Relaxed structures: GeSi5C5Sn

In GeSi5C5Sn, every Ge atom was replaced by Ti, Nb or Pb. Each began in the structure of GeSi5C5Sn, and the atoms and the lattice relaxed within its symmetry.

PbSi5C5Sn (Pm), held on the lattice of GeSi5C5Sn, relaxed in PBEsol (VASP):
{"group": "Pm", "cell": {"a": 5.747, "b": 3.141, "c": 8.252, "beta": 91.22}, "sites": [["C", "1a", 0.0448, 0, 0.9834], ["C", "1a", 0.3217, 0, 0.6359], ["C", "1a", 0.6656, 0, 0.3992], ["C", "1b", 0.1582, 0.5, 0.3348], ["C", "1b", 0.8604, 0.5, 0.6725], ["Pb", "1b", 0.4447, 0.5, 0.9514], ["Si", "1a", 0.0179, 0, 0.7491], ["Si", "1a", 0.3232, 0, 0.4099], ["Si", "1b", 0.0841, 0.5, 0.1093], ["Si", "1b", 0.5154, 0.5, 0.6629], ["Si", "1b", 0.8499, 0.5, 0.4454], ["Sn", "1a", 0.7142, 0, 0.1461]]}
